Relaxed structures: V2Co

In V2Co, a fraction x of the V atoms was replaced by Zr. Every composition used one cell of 6 atoms with 4 of these sites, and the atoms and the lattice relaxed.

V2Co (I4/mcm), relaxed in MS1 (VASP):
{"group": "I4/mcm", "cell": {"a": 5.612, "c": 4.721}, "sites": [["Co", "4a", 0, 0, 0.25], ["V", "8h", 0.157, 0.343, 0]]}

ZrV3Co2 (Fmm2), unstable to distortion according to a learned potential, relaxed in HSE06 (our DFT code):
{"group": "Fmm2", "cell": {"a": 5.061, "b": 8.063, "c": 8.029}, "sites": [["Co", "8b", 0.25, 0.25, 0.2775], ["V", "4a", 0, 0, 0.2957], ["V", "8c", 0, 0.1515, 0.0074], ["Zr", "4a", 0, 0, 0.6345]]}

ZrVCo (Imma), relaxed in MS1 (VASP):
{"group": "Imma", "cell": {"a": 4.898, "b": 5.2, "c": 7.0}, "sites": [["Co", "4b", 0, 0, 0.5], ["V", "4c", 0.25, 0.25, 0.25], ["Zr", "4e", 0, 0.25, 0.8745]]}

ZrVCo (Imma), relaxed in HSE06 (our DFT code) (doubtful: it relaxed to a cell whose proportions differ from the given one's by over 8%):
{"group": "Imma", "cell": {"a": 4.581, "b": 5.271, "c": 7.32}, "sites": [["Co", "4a", 0, 0, 0], ["V", "4c", 0.25, 0.25, 0.25], ["Zr", "4e", 0, 0.25, 0.6161]]}

Zr3VCo2 (Fmm2), unstable to distortion according to a learned potential, relaxed in HSE06 (our DFT code):
{"group": "Fmm2", "cell": {"a": 5.441, "b": 8.697, "c": 8.517}, "sites": [["Co", "8b", 0.25, 0.25, 0.2428], ["V", "4a", 0, 0, 0.6855], ["Zr", "4a", 0, 0, 0.3379], ["Zr", "8c", 0, 0.1735, 0.9955]]}

Zr2Co (I4/mcm), relaxed in MS1 (VASP):
{"group": "I4/mcm", "cell": {"a": 6.278, "c": 5.567}, "sites": [["Co", "4a", 0, 0, 0.25], ["Zr", "8h", 0.1754, 0.3246, 0]]}
